Relaxed structures: Sr4In2PN

Films of Sr4In2PN with (010) faces were cut to different thicknesses. Each has the bulk's composition, and bare surfaces. Indices refer to the conventional cell of the ordered crystal (Amm2). The in-plane lattice was held at the bulk's, and all atoms relaxed.

The (010) surface of Sr4In2PN (Amm2), 3.9 Å film, relaxed in PBE:
16
Lattice="22.3481 0 0 0 5.5657 0 0 0 14.9661" pbc="T T F"
Sr 15.894 2.783 6.135
Sr 20.215 2.783 6.108
Sr 2.075 0 6.216
P 15.174 0 6.823
N 18.132 2.783 6.921
In 10.421 0 6.973
In 11.857 2.783 7.022
Sr 6.797 0 7.373
Sr 17.971 0 7.593
In 0.683 2.783 7.944
In 21.595 0 7.993
N 6.958 2.783 8.045
P 4 0 8.143
Sr 13.249 0 8.75
Sr 4.72 2.783 8.831
Sr 9.041 2.783 8.858

The (010) surface of Sr4In2PN (Amm2), 5.9 Å film, relaxed in PBE:
24
Lattice="22.3481 0 0 0 5.5657 0 0 0 16.9323" pbc="T T F"
P 15.802 0 6.221
Sr 6.672 0 6.43
Sr 15.967 2.783 6.492
Sr 1.986 0 6.658
Sr 19.721 2.783 6.746
N 6.809 2.783 6.827
In 10.469 0 6.968
In 12.021 2.783 6.951
P 4.194 0 8.466
Sr 13.834 0 8.466
Sr 17.735 0 8.466
In 21.341 0 8.466
In 0.586 2.783 8.466
Sr 4.96 2.783 8.466
Sr 8.561 2.783 8.466
N 18.073 2.783 8.466
In 10.469 0 9.964
In 12.021 2.783 9.981
N 6.809 2.783 10.105
Sr 19.721 2.783 10.186
Sr 1.986 0 10.274
Sr 15.967 2.783 10.44
Sr 6.672 0 10.503
P 15.802 0 10.712

The (010) surface of Sr4In2PN (Amm2), 7.9 Å film, relaxed in PBE:
32
Lattice="22.3481 0 0 0 5.5657 0 0 0 18.8984" pbc="T T F"
Sr 6.593 0 6.246
P 15.704 0 6.347
Sr 16.322 2.783 6.435
Sr 1.8 0 6.712
N 6.738 2.783 6.784
Sr 20.05 2.783 7.039
In 10.399 0 7.157
In 11.782 2.783 7.182
P 4.216 0 8.085
Sr 13.664 0 8.333
Sr 8.484 2.783 8.324
N 18.108 2.783 8.338
Sr 4.958 2.783 8.395
Sr 17.721 0 8.536
In 21.429 0 8.718
In 0.816 2.783 8.66
In 10.255 0 10.181
In 11.99 2.783 10.239
Sr 6.547 0 10.363
Sr 16.132 2.783 10.503
Sr 2.49 0 10.565
N 6.934 2.783 10.56
Sr 19.658 2.783 10.574
P 15.39 0 10.814
In 21.573 0 11.742
In 0.608 2.783 11.716
Sr 8.876 2.783 11.859
N 17.912 2.783 12.114
Sr 12.974 0 12.187
Sr 5.148 2.783 12.463
P 4.53 0 12.551
Sr 17.767 0 12.652

The (010) surface of Sr4In2PN (Amm2), 9.8 Å film, relaxed in PBE:
40
Lattice="22.3481 0 0 0 5.5657 0 0 0 20.8645" pbc="T T F"
P 15.872 0 6.055
Sr 6.637 0 6.298
Sr 16.411 2.783 6.279
Sr 1.627 0 6.72
N 6.78 2.783 6.816
Sr 20.148 2.783 6.971
In 10.241 0 7.463
In 11.714 2.783 7.539
Sr 13.777 0 8.02
P 4.121 0 8.066
Sr 17.793 0 8.311
Sr 4.887 2.783 8.32
N 18.18 2.783 8.358
Sr 8.342 2.783 8.582
In 0.786 2.783 8.836
In 21.361 0 8.9
Sr 2.3 0 10.432
Sr 6.268 0 10.432
In 10.398 0 10.432
P 15.483 0 10.432
N 6.581 2.783 10.432
In 12.523 2.783 10.432
Sr 16.327 2.783 10.432
Sr 19.728 2.783 10.432
In 21.361 0 11.964
In 0.786 2.783 12.029
Sr 8.342 2.783 12.282
Sr 4.887 2.783 12.544
N 18.18 2.783 12.507
Sr 17.793 0 12.553
P 4.121 0 12.798
Sr 13.777 0 12.845
In 11.714 2.783 13.325
In 10.241 0 13.401
Sr 20.148 2.783 13.893
N 6.78 2.783 14.048
Sr 1.627 0 14.144
Sr 6.637 0 14.567
Sr 16.411 2.783 14.586
P 15.872 0 14.809
